Relaxed structures: Ta2O5

Hydrostatic pressure was applied to Ta2O5. The atoms and the lattice relaxed at each pressure.

Ta2O5 (Pmm2), at 5 GPa, relaxed in LDA (VASP):
{"group": "Pmm2", "cell": {"a": 3.786, "b": 7.17, "c": 6.134}, "sites": [["O", "1a", 0, 0, 0.1126], ["O", "1b", 0, 0.5, 0.8608], ["O", "1c", 0.5, 0, 0.421], ["O", "1d", 0.5, 0.5, 0.5659], ["O", "2g", 0, 0.1749, 0.7022], ["O", "2g", 0, 0.2948, 0.3315], ["O", "2h", 0.5, 0.282, 0.0291], ["Ta", "1a", 0, 0, 0.4574], ["Ta", "1b", 0, 0.5, 0.532], ["Ta", "2g", 0, 0.2534, 0.9993]]}

Ta2O5 (Pmm2), at 10 GPa, relaxed in LDA (VASP):
{"group": "Pmm2", "cell": {"a": 3.759, "b": 7.107, "c": 6.111}, "sites": [["O", "1a", 0, 0, 0.1104], ["O", "1b", 0, 0.5, 0.8589], ["O", "1c", 0.5, 0, 0.4155], ["O", "1d", 0.5, 0.5, 0.5686], ["O", "2g", 0, 0.1754, 0.7019], ["O", "2g", 0, 0.2934, 0.3318], ["O", "2h", 0.5, 0.2873, 0.0329], ["Ta", "1a", 0, 0, 0.4563], ["Ta", "1b", 0, 0.5, 0.532], ["Ta", "2g", 0, 0.2543, 0.9996]]}

Ta2O5 (Pmm2), at 20 GPa, relaxed in LDA (VASP):
{"group": "Pmm2", "cell": {"a": 3.703, "b": 7.002, "c": 6.07}, "sites": [["O", "1a", 0, 0, 0.1063], ["O", "1b", 0, 0.5, 0.8554], ["O", "1c", 0.5, 0, 0.4043], ["O", "1d", 0.5, 0.5, 0.5752], ["O", "2g", 0, 0.1761, 0.7012], ["O", "2g", 0, 0.2912, 0.3321], ["O", "2h", 0.5, 0.297, 0.0404], ["Ta", "1a", 0, 0, 0.4547], ["Ta", "1b", 0, 0.5, 0.5309], ["Ta", "2g", 0, 0.256, 0.9999]]}
